Relaxed structures: ZrCoNiZn

A uniaxial stress strained ZrCoNiZn along [111]. Positive strain is tensile. The atoms and the rest of the lattice relaxed, so that the only stress is the imposed one.

ZrCoNiZn (F-43m), relaxed in optB88-vdW (VASP):
{"group": "F-43m", "cell": {"a": 6.062}, "sites": [["Co", "4d", 0.25, 0.25, 0.75], ["Ni", "4c", 0.25, 0.25, 0.25], ["Zn", "4b", 0, 0, 0.5], ["Zr", "4a", 0, 0, 0]]}

ZrCoNiZn (F-43m), relaxed in MS-B86bl (VASP):
{"group": "F-43m", "cell": {"a": 6.026}, "sites": [["Co", "4c", 0.25, 0.25, 0.25], ["Ni", "4d", 0.25, 0.25, 0.75], ["Zn", "4b", 0, 0, 0.5], ["Zr", "4a", 0, 0, 0]]}

ZrCoNiZn (F-43m), relaxed in HSE06 (our DFT code):
{"group": "F-43m", "cell": {"a": 6.025}, "sites": [["Co", "4c", 0.25, 0.25, 0.25], ["Ni", "4d", 0.25, 0.25, 0.75], ["Zn", "4b", 0, 0, 0.5], ["Zr", "4a", 0, 0, 0]]}

ZrCoNiZn (F-43m), relaxed in LDA (CP2K):
{"group": "F-43m", "cell": {"a": 5.926}, "sites": [["Co", "4c", 0.25, 0.25, 0.25], ["Ni", "4d", 0.25, 0.25, 0.75], ["Zn", "4b", 0, 0, 0.5], ["Zr", "4a", 0, 0, 0]]}

ZrCoNiZn (F-43m), -0.5% uniaxial strain along [111], relaxed in r2SCAN (our DFT code):
{"group": "R3m", "cell": {"a": 4.261, "c": 10.371}, "sites": [["Co", "3a", 0, 0, 0.7497], ["Ni", "3a", 0, 0, 0.2504], ["Zn", "3a", 0, 0, 0.5], ["Zr", "3a", 0, 0, 0]]}

ZrCoNiZn (F-43m), -0.5% uniaxial strain along [111], relaxed in PBEsol (our DFT code):
{"group": "R3m", "cell": {"a": 4.239, "c": 10.314}, "sites": [["Co", "3a", 0, 0, 0.7497], ["Ni", "3a", 0, 0, 0.2504], ["Zn", "3a", 0, 0, 0.5], ["Zr", "3a", 0, 0, 0]]}

ZrCoNiZn (F-43m), -0.5% uniaxial strain along [111], relaxed in MS-B86bl (VASP):
{"group": "R3m", "cell": {"a": 4.266, "c": 10.389}, "sites": [["Co", "3a", 0, 0, 0.7498], ["Ni", "3a", 0, 0, 0.2502], ["Zn", "3a", 0, 0, 0.5], ["Zr", "3a", 0, 0, 0]]}

ZrCoNiZn (F-43m), -0.5% uniaxial strain along [111], relaxed in HSE06 (our DFT code):
{"group": "R3m", "cell": {"a": 4.266, "c": 10.383}, "sites": [["Co", "3a", 0, 0, 0.7497], ["Ni", "3a", 0, 0, 0.2503], ["Zn", "3a", 0, 0, 0.5], ["Zr", "3a", 0, 0, 0]]}

ZrCoNiZn (F-43m), -0.5% uniaxial strain along [111], relaxed in LDA (CP2K):
{"group": "R3m", "cell": {"a": 4.197, "c": 10.212}, "sites": [["Co", "3a", 0, 0, 0.7497], ["Ni", "3a", 0, 0, 0.2504], ["Zn", "3a", 0, 0, 0.5], ["Zr", "3a", 0, 0, 0]]}

ZrCoNiZn (F-43m), +0.5% uniaxial strain along [111], relaxed in r2SCAN (our DFT code):
{"group": "R3m", "cell": {"a": 4.249, "c": 10.475}, "sites": [["Co", "3a", 0, 0, 0.7503], ["Ni", "3a", 0, 0, 0.2496], ["Zn", "3a", 0, 0, 0.5], ["Zr", "3a", 0, 0, 0]]}

ZrCoNiZn (F-43m), +0.5% uniaxial strain along [111], relaxed in PBEsol (our DFT code):
{"group": "R3m", "cell": {"a": 4.225, "c": 10.418}, "sites": [["Co", "3a", 0, 0, 0.2496], ["Ni", "3a", 0, 0, 0.7504], ["Zn", "3a", 0, 0, 0.5], ["Zr", "3a", 0, 0, 0]]}

ZrCoNiZn (F-43m), +0.5% uniaxial strain along [111], relaxed in MS-B86bl (VASP):
{"group": "R3m", "cell": {"a": 4.256, "c": 10.494}, "sites": [["Co", "3a", 0, 0, 0.7502], ["Ni", "3a", 0, 0, 0.2498], ["Zn", "3a", 0, 0, 0.5], ["Zr", "3a", 0, 0, 0]]}

ZrCoNiZn (F-43m), +0.5% uniaxial strain along [111], relaxed in HSE06 (our DFT code):
{"group": "R3m", "cell": {"a": 4.254, "c": 10.488}, "sites": [["Co", "3a", 0, 0, 0.7503], ["Ni", "3a", 0, 0, 0.2496], ["Zn", "3a", 0, 0, 0.5], ["Zr", "3a", 0, 0, 0]]}

ZrCoNiZn (F-43m), +0.5% uniaxial strain along [111], relaxed in LDA (CP2K):
{"group": "R3m", "cell": {"a": 4.183, "c": 10.315}, "sites": [["Co", "3a", 0, 0, 0.2496], ["Ni", "3a", 0, 0, 0.7504], ["Zn", "3a", 0, 0, 0.4999], ["Zr", "3a", 0, 0, 0]]}

ZrCoNiZn (F-43m), +1% uniaxial strain along [111], relaxed in r2SCAN (our DFT code):
{"group": "R3m", "cell": {"a": 4.243, "c": 10.527}, "sites": [["Co", "3a", 0, 0, 0.7507], ["Ni", "3a", 0, 0, 0.2491], ["Zn", "3a", 0, 0, 0.5001], ["Zr", "3a", 0, 0, 0.0001]]}

ZrCoNiZn (F-43m), +1% uniaxial strain along [111], relaxed in PBEsol (our DFT code):
{"group": "R3m", "cell": {"a": 4.219, "c": 10.47}, "sites": [["Co", "3a", 0, 0, 0.7508], ["Ni", "3a", 0, 0, 0.2491], ["Zn", "3a", 0, 0, 0.5001], ["Zr", "3a", 0, 0, 0.0001]]}

ZrCoNiZn (F-43m), +1% uniaxial strain along [111], relaxed in optB88-vdW (VASP):
{"group": "R3m", "cell": {"a": 4.273, "c": 10.605}, "sites": [["Co", "3a", 0, 0, 0.7508], ["Ni", "3a", 0, 0, 0.249], ["Zn", "3a", 0, 0, 0.5001], ["Zr", "3a", 0, 0, 0.0001]]}

ZrCoNiZn (F-43m), +1% uniaxial strain along [111], relaxed in MS-B86bl (VASP):
{"group": "R3m", "cell": {"a": 4.25, "c": 10.546}, "sites": [["Co", "3a", 0, 0, 0.7505], ["Ni", "3a", 0, 0, 0.2495], ["Zn", "3a", 0, 0, 0.5], ["Zr", "3a", 0, 0, 0]]}

ZrCoNiZn (F-43m), +1% uniaxial strain along [111], relaxed in HSE06 (our DFT code):
{"group": "R3m", "cell": {"a": 4.248, "c": 10.54}, "sites": [["Co", "3a", 0, 0, 0.7507], ["Ni", "3a", 0, 0, 0.2492], ["Zn", "3a", 0, 0, 0.5], ["Zr", "3a", 0, 0, 0.0001]]}

ZrCoNiZn (F-43m), +1% uniaxial strain along [111], relaxed in LDA (CP2K):
{"group": "R3m", "cell": {"a": 4.177, "c": 10.366}, "sites": [["Co", "3a", 0, 0, 0.2492], ["Ni", "3a", 0, 0, 0.7509], ["Zn", "3a", 0, 0, 0.4999], ["Zr", "3a", 0, 0, 0.9999]]}

ZrCoNiZn (F-43m), +1% uniaxial strain along [111], other dimensions held, relaxed in r2SCAN (our DFT code):
{"group": "R3m", "cell": {"a": 4.255, "c": 10.527}, "sites": [["Co", "3a", 0, 0, 0.7506], ["Ni", "3a", 0, 0, 0.2493], ["Zn", "3a", 0, 0, 0.5001], ["Zr", "3a", 0, 0, 0.0001]]}

ZrCoNiZn (F-43m), +1% uniaxial strain along [111], other dimensions held, relaxed in PBEsol (our DFT code):
{"group": "R3m", "cell": {"a": 4.232, "c": 10.47}, "sites": [["Co", "3a", 0, 0, 0.2494], ["Ni", "3a", 0, 0, 0.7507], ["Zn", "3a", 0, 0, 0.4999], ["Zr", "3a", 0, 0, 0.9999]]}

ZrCoNiZn (F-43m), +1% uniaxial strain along [111], other dimensions held, relaxed in MS-B86bl (VASP):
{"group": "R3m", "cell": {"a": 4.263, "c": 10.546}, "sites": [["Co", "3a", 0, 0, 0.7504], ["Ni", "3a", 0, 0, 0.2496], ["Zn", "3a", 0, 0, 0.5], ["Zr", "3a", 0, 0, 0]]}

ZrCoNiZn (F-43m), +1% uniaxial strain along [111], other dimensions held, relaxed in HSE06 (our DFT code):
{"group": "R3m", "cell": {"a": 4.26, "c": 10.54}, "sites": [["Co", "3a", 0, 0, 0.2495], ["Ni", "3a", 0, 0, 0.7506], ["Zn", "3a", 0, 0, 0.5], ["Zr", "3a", 0, 0, 0.9999]]}

ZrCoNiZn (F-43m), +1% uniaxial strain along [111], other dimensions held, relaxed in LDA (CP2K):
{"group": "R3m", "cell": {"a": 4.19, "c": 10.366}, "sites": [["Co", "3a", 0, 0, 0.2494], ["Ni", "3a", 0, 0, 0.7507], ["Zn", "3a", 0, 0, 0.4999], ["Zr", "3a", 0, 0, 0.9999]]}
